Relaxed structures: Bi2Se3

The amount of Sc in Bi2Se3 was varied, by putting it in place of one Bi atom in cells of 35, 20 and 10 atoms. In each cell the atoms and the lattice relaxed.

Sc substituting for Bi in Bi2Se3 (R-3m), 7.14% Sc, relaxed in r2SCAN+rVV10:
{"group": "R3", "cell": {"a": 10.913, "c": 29.276}, "sites": [["Bi", "3a", 0, 0, 0.3155], ["Bi", "9b", 0.0491, 0.2392, 0.9816], ["Bi", "9b", 0.0502, 0.2417, 0.7811], ["Bi", "9b", 0.1427, 0.7174, 0.1147], ["Bi", "9b", 0.1441, 0.7154, 0.3156], ["Sc", "3a", 0, 0, 0.1066], ["Se", "3a", 0, 0, 0.5007], ["Se", "3a", 0, 0, 0.7143], ["Se", "3a", 0, 0, 0.9282], ["Se", "9b", 0.0435, 0.2199, 0.1619], ["Se", "9b", 0.0435, 0.236, 0.5957], ["Se", "9b", 0.0489, 0.2389, 0.3808], ["Se", "9b", 0.1422, 0.7143, 0.9286], ["Se", "9b", 0.1429, 0.7155, 0.5008], ["Se", "9b", 0.1532, 0.7113, 0.7174]]}

Sc substituting for Bi in Bi2Se3 (R-3m), 7.14% Sc, relaxed in rVV10:
{"group": "R3", "cell": {"a": 11.134, "c": 29.015}, "sites": [["Bi", "3a", 0, 0, 0.9717], ["Bi", "9b", 0.0481, 0.8103, 0.6382], ["Bi", "9b", 0.0508, 0.8093, 0.8362], ["Bi", "9b", 0.142, 0.4247, 0.1697], ["Bi", "9b", 0.1429, 0.4272, 0.9724], ["Sc", "3a", 0, 0, 0.1779], ["Se", "3a", 0, 0, 0.3607], ["Se", "3a", 0, 0, 0.571], ["Se", "3a", 0, 0, 0.782], ["Se", "9b", 0.0445, 0.8206, 0.2349], ["Se", "9b", 0.0473, 0.8087, 0.0268], ["Se", "9b", 0.0493, 0.81, 0.4485], ["Se", "9b", 0.141, 0.4307, 0.3598], ["Se", "9b", 0.1437, 0.4277, 0.5713], ["Se", "9b", 0.1587, 0.4489, 0.7878]]}

Sc substituting for Bi in Bi2Se3 (R-3m), 12.5% Sc, relaxed in r2SCAN+rVV10:
{"group": "R3m", "cell": {"a": 8.231, "c": 29.143}, "sites": [["Bi", "3a", 0, 0, 0.1003], ["Bi", "9b", 0.1674, 0.3348, 0.2343], ["Bi", "9b", 0.168, 0.336, 0.4349], ["Sc", "3a", 0, 0, 0.8932], ["Se", "3a", 0, 0, 0.2877], ["Se", "3a", 0, 0, 0.5002], ["Se", "3a", 0, 0, 0.7135], ["Se", "9b", 0.0046, 0.5023, 0.7147], ["Se", "9b", 0.0191, 0.5095, 0.503], ["Se", "9b", 0.1779, 0.3557, 0.6147]]}

Sc substituting for Bi in Bi2Se3 (R-3m), 12.5% Sc, relaxed in rVV10:
{"group": "R3m", "cell": {"a": 8.391, "c": 28.906}, "sites": [["Bi", "3a", 0, 0, 0.9007], ["Bi", "9b", 0.0014, 0.5007, 0.0976], ["Bi", "9b", 0.0025, 0.5013, 0.9001], ["Sc", "3a", 0, 0, 0.1055], ["Se", "3a", 0, 0, 0.2897], ["Se", "3a", 0, 0, 0.4997], ["Se", "3a", 0, 0, 0.7092], ["Se", "9b", 0.0249, 0.5125, 0.7159], ["Se", "9b", 0.169, 0.3381, 0.6216], ["Se", "9b", 0.1764, 0.3529, 0.8299]]}

Sc substituting for Bi in Bi2Se3 (R-3m), 25% Sc, relaxed in r2SCAN+rVV10 (doubtful):
10
Lattice="-2.033 3.5213 0 -2.033 -3.5213 0 2.033 -1.1738 19.4571" pbc="T T T"
Se 0 0 0.247
Sc -2.033 -1.174 1.917
Se -2.033 1.174 3.151
Se 0 0 6.14
Bi -2.033 -1.174 7.721
Se -2.033 1.174 9.715
Bi 0 0 11.652
Se -2.033 -1.174 13.256
Se 0 -2.348 16.095
Bi 0 0 17.662

Sc substituting for Bi in Bi2Se3 (R-3m), 25% Sc, relaxed in rVV10:
10
Lattice="-2.0698 3.5849 0 -2.0698 -3.5849 0 2.0698 -1.195 19.341" pbc="T T T"
Se 0 0 0.265
Sc -2.07 -1.195 1.933
Se -2.07 1.195 3.17
Se 0 0 6.026
Bi -2.07 -1.195 7.637
Se 0 -2.39 9.67
Bi 0 0 11.633
Se -2.07 -1.195 13.275
Se 0 -2.39 15.914
Bi 0 0 17.512
